CsRbC2O2 (Cmcm)

This crystal was derived from CsCO (I4/mmm) by replacing 50% of the Cs by Rb in an ordered pattern.

Structure relaxed by HSE06 in the program VASP. Relaxed separately: r2SCAN (VASP), the machine-learned potential MACE-MPA-0 and MS-B86bl (VASP).

Computing times, on virtual CPUs of a shared AMD EPYC server
Method | k-points | One run
HSE06 (VASP) | 3×3×3 | 4.6 min on 12 CPUs
r2SCAN (VASP) | 5×5×5 | 4.4 min on 1 CPU
MS-B86bl (VASP) | 5×5×5 | 2.8 min on 2 CPUs
revTPSS (VASP) | 5×5×5 | 8.4 min on 1 CPU
RS-DDH (VASP) | 3×3×3 | 2.3 min on 12 CPUs
MACE-MPA-0 | n/a | under 1 s on 1 CPU
One run is the wall time to compute the 12-atom cell from scratch, at fixed geometry with those k-points, plus any analysis of its bands, orbitals and charges, which differs between methods. One run of RS-DDH (VASP) leaves out the run for its permittivity. Semilocal runs correct the energies, forces and stresses of HSE06 (VASP) for a coarse k-mesh, and a single run's time leaves them out.

A machine-learned potential finds that this structure, once disturbed, distorts and gains at least 5 meV per atom. The formation energy's elemental references include diamond-cubic C. MS-B86bl is a meta-GGA “made simple”, meant for molecules on metals. MS-B86bl typically makes a semiconductor's gap 0.8 eV too narrow. The HSE06 k-mesh is coarse, which can put its gap about 0.05 eV off.

Property | HSE06 | r2SCAN | MACE-MPA-0 | MS-B86bl
Band gap (eV) | 3.45 | 2.85 | n/a | 2.70
Formation energy (eV/atom) | −0.847 | −0.964 | −0.925 | −0.756
Volume per atom (Å³) | 20.58 | 20.15 | 20.96 | 22.05
Harmonic-mean electron mass (m_e) | n/a | 0.580 | n/a | n/a

In HSE06 the valence edge is mainly O p and C p; the conduction edge is mainly Rb s, Cs s and O s. The hybrid RS-DDH in the program VASP disagrees on the band gap, giving 4.78 eV.

At 0 K, MACE-MPA-0 finds it unstable, with imaginary vibration at the zone centre (down to 109i cm⁻¹).

data_CsRbC2O2
_symmetry_space_group_name_H-M 'Cmcm'
_symmetry_Int_Tables_number 63
_cell_length_a 6.093
_cell_length_b 13.341
_cell_length_c 6.075
_cell_angle_alpha 90
_cell_angle_beta 90
_cell_angle_gamma 90
loop_
_atom_site_label
_atom_site_fract_x
_atom_site_fract_y
_atom_site_fract_z
C1 0 0.3029 0.25
C2 0 0.2108 0.25
O1 0 0.4002 0.25
O2 0 0.1137 0.25
Rb1 0 0.6089 0.25
Cs1 0 0.1113 0.75